Relaxed structures: Sn4GeSe10

Sheets with different numbers of layers were taken from layered Sn4GeSe10, stacked as in the bulk. Each sheet stands free in vacuum, and its atoms and in-plane lattice relaxed.

Sn4GeSe10 (C2/m), relaxed in rVV10 (our DFT code):
{"group": "C2/m", "cell": {"a": 13.797, "b": 3.901, "c": 14.734, "beta": 95.51}, "sites": [["Ge", "2b", 0, 0.5, 0], ["Se", "4i", 0.0435, 0.5, 0.1792], ["Se", "4i", 0.0553, 0, 0.6138], ["Se", "4i", 0.1336, 0, 0.9904], ["Se", "4i", 0.1614, 0.5, 0.4107], ["Se", "4i", 0.2369, 0.5, 0.7888], ["Sn", "4i", 0.0963, 0, 0.8035], ["Sn", "4i", 0.1966, 0.5, 0.6006]]}

Sn4GeSe10 (C2/m), relaxed in r2SCAN+D3(BJ) (our DFT code):
{"group": "C2/m", "cell": {"a": 14.075, "b": 3.781, "c": 14.484, "beta": 92.44}, "sites": [["Ge", "2b", 0, 0.5, 0], ["Se", "4i", 0.0358, 0.5, 0.1751], ["Se", "4i", 0.0629, 0, 0.6179], ["Se", "4i", 0.1271, 0, 0.9882], ["Se", "4i", 0.166, 0.5, 0.4149], ["Se", "4i", 0.2334, 0.5, 0.7864], ["Sn", "4i", 0.0985, 0, 0.8039], ["Sn", "4i", 0.1984, 0.5, 0.6011]]}

Sn4GeSe10 (C2/m), relaxed in r2SCAN+D3(BJ)-ATM (our DFT code):
{"group": "C2/m", "cell": {"a": 14.163, "b": 3.785, "c": 14.517, "beta": 92.11}, "sites": [["Ge", "2b", 0, 0.5, 0], ["Se", "4i", 0.0349, 0.5, 0.1746], ["Se", "4i", 0.0639, 0, 0.6184], ["Se", "4i", 0.1263, 0, 0.9879], ["Se", "4i", 0.1667, 0.5, 0.4154], ["Se", "4i", 0.2329, 0.5, 0.7861], ["Sn", "4i", 0.0987, 0, 0.804], ["Sn", "4i", 0.1986, 0.5, 0.6012]]}

Sn4GeSe10 (C2/m), relaxed in LDA (CP2K):
{"group": "C2/m", "cell": {"a": 13.429, "b": 3.771, "c": 14.263, "beta": 95.12}, "sites": [["Ge", "2b", 0, 0.5, 0], ["Se", "4i", 0.0439, 0.5, 0.1785], ["Se", "4i", 0.0549, 0, 0.6136], ["Se", "4i", 0.1326, 0, 0.9904], ["Se", "4i", 0.1617, 0.5, 0.4106], ["Se", "4i", 0.2362, 0.5, 0.7887], ["Sn", "4i", 0.0956, 0, 0.8032], ["Sn", "4i", 0.1964, 0.5, 0.6004]]}

A sheet of Sn4GeSe10 (C2/m), 1 layer, relaxed in HSE06+D3 (VASP):
15
Lattice="3.7688 0 0 -1.8844 16.3013 0 0 0 16.3124" pbc="T T F"
Se 1.884 4.315 6.538
Se 0 0.963 6.645
Se 0 7.624 6.58
Se 1.884 10.926 6.614
Se 0 14.248 6.667
Sn 0 3.196 8.099
Sn 1.884 6.496 8.133
Ge 1.884 0 8.156
Sn 0 9.805 8.179
Sn 1.884 13.106 8.214
Se 1.884 2.053 9.646
Se 0 5.375 9.698
Se 1.884 8.677 9.733
Se 1.884 15.338 9.667
Se 0 11.986 9.774

A sheet of Sn4GeSe10 (C2/m), 1 layer, relaxed in rVV10 (our DFT code):
15
Lattice="3.8561 0 0 -1.928 16.6832 0 0 0 16.3124" pbc="T T F"
Se 1.928 4.412 6.494
Se 0 7.797 6.529
Se 0 0.991 6.589
Se 1.928 11.176 6.556
Se 0 14.574 6.605
Sn 0 3.271 8.107
Sn 1.928 6.649 8.138
Ge 1.928 0 8.156
Sn 0 10.034 8.174
Sn 1.928 13.413 8.205
Se 1.928 2.11 9.707
Se 1.928 15.693 9.723
Se 0 5.507 9.756
Se 1.928 8.887 9.783
Se 0 12.271 9.818

A sheet of Sn4GeSe10 (C2/m), 1 layer, relaxed in r2SCAN+D3(BJ) (our DFT code):
15
Lattice="3.7766 0 0 -1.8883 16.3484 0 0 0 16.3124" pbc="T T F"
Se 1.888 4.324 6.534
Se 0 0.969 6.635
Se 0 7.641 6.57
Se 1.888 10.952 6.597
Se 0 14.283 6.647
Sn 0 3.206 8.109
Sn 1.888 6.515 8.138
Ge 1.888 0 8.156
Sn 0 9.833 8.175
Sn 1.888 13.142 8.203
Se 1.888 2.065 9.665
Se 0 5.396 9.716
Se 1.888 8.708 9.743
Se 1.888 15.379 9.678
Se 0 12.025 9.778

A sheet of Sn4GeSe10 (C2/m), 1 layer, relaxed in r2SCAN+D3(BJ)-ATM (our DFT code):
15
Lattice="3.7776 0 0 -1.8888 16.3527 0 0 0 16.3124" pbc="T T F"
Se 1.889 4.326 6.531
Se 0 0.968 6.635
Se 0 7.644 6.57
Se 1.889 10.956 6.601
Se 0 14.286 6.651
Sn 0 3.207 8.105
Sn 1.889 6.517 8.136
Ge 1.889 0 8.156
Sn 0 9.836 8.177
Sn 1.889 13.146 8.208
Se 1.889 2.067 9.661
Se 0 5.397 9.712
Se 1.889 8.708 9.743
Se 1.889 15.384 9.678
Se 0 12.027 9.781

A sheet of Sn4GeSe10 (C2/m), 1 layer, relaxed in LDA (CP2K):
15
Lattice="3.7303 0 0 -1.8652 16.1379 0 0 0 16.3124" pbc="T T F"
Se 1.865 4.267 6.536
Se 0 0.95 6.633
Se 0 7.544 6.572
Se 1.865 10.812 6.601
Se 0 14.101 6.649
Sn 0 3.162 8.108
Sn 1.865 6.431 8.137
Ge 1.865 0 8.156
Sn 0 9.707 8.176
Sn 1.865 12.976 8.205
Se 1.865 2.037 9.663
Se 0 5.326 9.712
Se 1.865 8.594 9.74
Se 1.865 15.188 9.679
Se 0 11.871 9.776

A sheet of Sn4GeSe10 (C2/m), 2 layers, relaxed in HSE06+D3 (VASP):
30
Lattice="3.7682 0 0 -1.8841 16.3022 0 0 0 22.3187" pbc="T T F"
Se 1.884 4.321 6.378
Se 0 7.627 6.397
Se 1.884 10.94 6.411
Se 0 0.979 6.486
Se 0 14.271 6.483
Sn 0 3.209 7.944
Ge 1.884 0.011 7.991
Sn 1.884 6.51 7.96
Sn 0 9.819 7.976
Sn 1.884 13.116 8.018
Se 1.884 2.063 9.486
Se 0 5.396 9.529
Se 1.884 8.702 9.539
Se 1.884 15.337 9.493
Se 0 11.992 9.571
Se 0 1.022 12.748
Se 1.884 4.311 12.779
Se 0 7.617 12.789
Se 1.884 10.951 12.832
Se 0 13.979 12.826
Sn 0 3.194 14.343
Ge 1.884 13.003 14.328
Sn 0 16.2 14.301
Sn 1.884 6.503 14.358
Sn 0 9.804 14.375
Se 0 12.035 15.833
Se 1.884 15.045 15.836
Se 1.884 2.073 15.908
Se 0 5.386 15.922
Se 1.884 8.692 15.941

A sheet of Sn4GeSe10 (C2/m), 2 layers, relaxed in rVV10 (our DFT code):
30
Lattice="3.8762 0 0 -1.9381 16.7693 0 0 0 22.3187" pbc="T T F"
Se 1.938 4.412 6.515
Se 0 7.811 6.502
Se 1.938 11.232 6.489
Se 0 0.985 6.641
Se 0 14.671 6.596
Sn 0 3.283 8.137
Sn 1.938 6.678 8.124
Sn 0 10.082 8.099
Sn 1.938 13.47 8.153
Ge 0 16.76 8.201
Se 1.938 2.129 9.745
Se 1.938 8.952 9.731
Se 0 12.309 9.749
Se 1.938 15.721 9.746
Se 0 5.55 9.754
Se 0 1.078 12.57
Se 1.938 4.434 12.588
Se 0 7.836 12.565
Se 1.938 11.258 12.573
Se 0 14.434 12.573
Ge 1.938 13.395 14.118
Sn 0 3.305 14.219
Sn 1.938 6.709 14.195
Sn 0 10.103 14.182
Sn 0 16.686 14.166
Se 0 12.401 15.678
Se 1.938 15.485 15.722
Se 1.938 2.154 15.829
Se 0 5.576 15.817
Se 1.938 8.974 15.804

A sheet of Sn4GeSe10 (C2/m), 2 layers, relaxed in r2SCAN+D3(BJ) (our DFT code):
30
Lattice="3.7791 0 0 -1.8896 16.3615 0 0 0 22.3187" pbc="T T F"
Se 1.89 4.319 6.448
Se 0 7.636 6.452
Se 1.89 10.963 6.455
Se 0 14.31 6.536
Se 0 0.973 6.557
Sn 0 3.211 8.03
Sn 1.89 6.523 8.031
Sn 0 9.843 8.032
Sn 1.89 13.149 8.073
Ge 0 16.359 8.071
Se 1.89 2.066 9.584
Se 0 5.414 9.617
Se 1.89 8.731 9.613
Se 0 12.023 9.637
Se 1.89 15.369 9.581
Se 0 1.038 12.682
Se 1.89 4.33 12.706
Se 0 7.647 12.702
Se 1.89 10.994 12.734
Se 0 14.053 12.738
Ge 1.89 13.063 14.247
Sn 0 16.273 14.246
Sn 0 3.218 14.287
Sn 1.89 6.538 14.287
Sn 0 9.85 14.289
Se 0 12.088 15.762
Se 1.89 15.113 15.783
Se 1.89 2.098 15.864
Se 0 5.425 15.866
Se 1.89 8.742 15.871

A sheet of Sn4GeSe10 (C2/m), 2 layers, relaxed in r2SCAN+D3(BJ)-ATM (our DFT code):
30
Lattice="3.7812 0 0 -1.8906 16.3697 0 0 0 22.3187" pbc="T T F"
Se 1.891 4.321 6.421
Se 0 7.639 6.429
Se 1.891 10.967 6.434
Se 0 0.972 6.528
Se 0 14.313 6.511
Sn 0 3.211 8.001
Sn 1.891 6.524 8.007
Sn 0 9.846 8.01
Ge 0 16.367 8.042
Sn 1.891 13.155 8.05
Se 1.891 2.066 9.555
Se 0 5.414 9.591
Se 1.891 8.733 9.59
Se 0 12.029 9.615
Se 1.891 15.378 9.554
Se 0 1.038 12.703
Se 1.891 4.335 12.729
Se 0 7.654 12.728
Se 1.891 11.002 12.763
Se 0 14.059 12.765
Sn 0 3.221 14.308
Sn 1.891 6.543 14.312
Sn 0 9.857 14.317
Ge 1.891 13.071 14.276
Sn 0 16.283 14.268
Se 0 12.095 15.791
Se 1.891 15.124 15.808
Se 1.891 2.1 15.885
Se 0 5.428 15.889
Se 1.891 8.747 15.898

A sheet of Sn4GeSe10 (C2/m), 2 layers, relaxed in LDA (CP2K):
30
Lattice="3.7503 0 0 -1.8751 16.2242 0 0 0 22.3187" pbc="T T F"
Se 0 7.551 6.641
Se 1.875 10.863 6.624
Se 1.875 4.261 6.659
Se 0 14.199 6.729
Se 0 0.942 6.782
Sn 0 3.17 8.24
Sn 1.875 6.456 8.221
Sn 0 9.751 8.192
Sn 1.875 13.031 8.24
Ge 0 16.21 8.297
Se 1.875 2.049 9.801
Se 0 5.366 9.809
Se 1.875 8.661 9.781
Se 0 11.91 9.795
Se 1.875 15.212 9.793
Se 0 1.042 12.523
Se 1.875 4.291 12.537
Se 0 7.585 12.509
Se 1.875 10.902 12.518
Se 0 13.963 12.526
Ge 1.875 12.965 14.022
Sn 0 3.2 14.127
Sn 1.875 6.495 14.097
Sn 0 9.782 14.079
Sn 0 16.145 14.079
Se 0 12.009 15.537
Se 1.875 14.977 15.589
Se 1.875 2.088 15.695
Se 0 5.401 15.678
Se 1.875 8.69 15.66
